Ga2Al5As7 (R3m)

The starting structure is that of AlAs (F-43m), with 2/7 of the Al replaced by Ga in one ordered arrangement.

How was it computed?
The geometry is from r2SCAN (our DFT code, 500 eV cutoff) under symmetry constraints. Single-point runs followed with the hybrid HSE06 (our DFT code).

Computing times, on virtual CPUs of a shared AMD EPYC server
Method | k-points | One run
r2SCAN (our DFT code) | 7×7×7 | 2.3 min on 2 CPUs
rMGGAC (VASP) | 7×7×7 | not given
revTPSS (VASP) | 7×7×7 | not given
HSE06 (our DFT code) | 4×4×4 | 1.9 min on 4 CPUs
DD-RSH-CAM+SOC (our DFT code) | 4×4×4 | 3.4 min on 16 CPUs
One run is the wall time to compute the 14-atom cell from scratch, at fixed geometry with those k-points, plus any analysis of its bands, orbitals and charges, which differs between methods. One run of DD-RSH-CAM+SOC (our DFT code) leaves out the run for its permittivity.

For the thermal conductivity, force constants were fitted to randomly displaced supercells, with k-meshes of their own, for the phonons' Boltzmann equation with three-phonon, four-phonon and isotope scattering. The crystal is perfect, ordered and at its 0 K volume, and conduction and scattering by electrons are left out. With r2SCAN or PBEsol, half of about 90 measured crystals came within a fifth and nine in ten within a factor of 2, not counting the softest and most anharmonic, for which no value is given. A random alloy can conduct several times less than an ordered one, and tens of times less if its masses differ widely. A learned potential lacks long-range dipole forces, and is typically 10 to 25% from DFT.

Where are the atoms?
The crystal is trigonal (R3m). Its primitive cell in extended XYZ format, in Å:
14
Lattice="4.0135 0 0 -2.0068 -3.4758 0 0 2.3172 -22.9282" pbc="T T T"
Al 0 0 -0.009
Al 0 0 -9.823
Al 2.007 -1.159 -13.1
Al 2.007 1.159 -16.378
Al 0 0 -19.656
Ga 2.007 -1.159 -3.278
Ga 0 -2.317 -6.544
As 2.007 -1.159 -0.82
As 0 -2.317 -4.094
As 0 0 -7.366
As 2.007 -1.159 -10.64
As 2.007 1.159 -13.919
As 0 0 -17.197
As 2.007 -1.159 -20.476

What is known of its stability?
At 0 K, r2SCAN finds no imaginary vibration at the zone centre.

What does the calculation predict?
Property | r2SCAN | HSE06
Band gap (eV) | 1.64 | 1.93
Formation energy (eV/atom) | −0.582 | n/a
Volume per atom (Å³) | 22.85 | n/a
Mean lattice thermal conductivity at 300 K (W/(m K)) | 42.6 | n/a

In r2SCAN the valence edge is mainly As p. The machine-learned potential PET-OMat-S+D3(BJ) disagrees on the formation energy, giving −0.376 eV/atom. PBEsol in our DFT code disagrees on the formation energy, giving −0.402 eV/atom.

What has been measured?
The measured band gap is 2.112 eV at 2 K (Purón et al., 1999; on samples of about this composition whose sites are disordered), while HSE06 gives 1.93 eV.